Computed properties of Ba4Sc2TaSnO12 (I4/mmm)

This crystal was derived from Ba2ScSnO6 (Fm-3m) by rearranging the Sc and Sn atoms into a pattern of space group P4/mmm, then replacing 50% of the Sn by Ta in an ordered pattern.

The geometry is from r2SCAN (our DFT code, 500 eV cutoff) under symmetry constraints. Values from the hybrid HSE06 (our DFT code) and PBEsol (our DFT code) follow a separate relaxation.

Computing times, on virtual CPUs of a shared AMD EPYC server
Method | k-points | One run
r2SCAN (our DFT code) | 6×6×6 | 2 min on 1 CPU
r2SCAN (VASP) | 6×6×6 | not given
PBEsol (our DFT code) | 6×6×6 | 58 s on 1 CPU
r2SCAN+D3(BJ)-ATM (our DFT code) | 6×6×6 | 76 s on 1 CPU
HSE06 (our DFT code) | 6×6×6 | 90 s on 12 CPUs
One run is the wall time to compute the 20-atom cell from scratch, at fixed geometry with those k-points, plus any analysis of its bands, orbitals and charges, which differs between methods.

HSE06 tends to make a metal's bands too wide and its moments too large, so a GGA is often nearer to measurement. The density of states is a broadened average over interpolated bands, and can be 20% or more from the value at the Fermi level itself.

data_Ba4Sc2TaSnO12
_symmetry_space_group_name_H-M 'I4/mmm'
_symmetry_Int_Tables_number 139
_cell_length_a 5.841
_cell_length_b 5.841
_cell_length_c 16.612
_cell_angle_alpha 90
_cell_angle_beta 90
_cell_angle_gamma 90
loop_
_atom_site_label
_atom_site_fract_x
_atom_site_fract_y
_atom_site_fract_z
O1 0.2432 0.2432 0
O2 0.25 0.25 0.25
O3 0 0 0.119
O4 0 0 0.3793
Sc1 0 0 0.2507
Ta1 0 0 0
Sn1 0 0 0.5
Ba1 0 0.5 0.1292

Property | r2SCAN | HSE06 | PBEsol
Formation energy (eV/atom) | −3.122 | −2.902 | −2.940
Volume per atom (Å³) | 14.17 | 14.11 | 13.94
Bulk modulus (GPa) | n/a | n/a | 147
Density of states within 0.4 eV of E_F (states/eV per atom) | 0.52 | 0.41 | 0.52
Shear modulus (GPa) | n/a | n/a | 86
Debye temperature from elasticity (K) | n/a | n/a | 491

It has no band gap in r2SCAN, and the states at the Fermi level are mainly O p. It has none in HSE06 either.

At 0 K, PBEsol finds no imaginary vibration at the zone centre. Its r2SCAN energy of mixing from Ba2ScSnO6 and Ba2ScTaO6 in the P4/mmm structure is −18 meV/atom.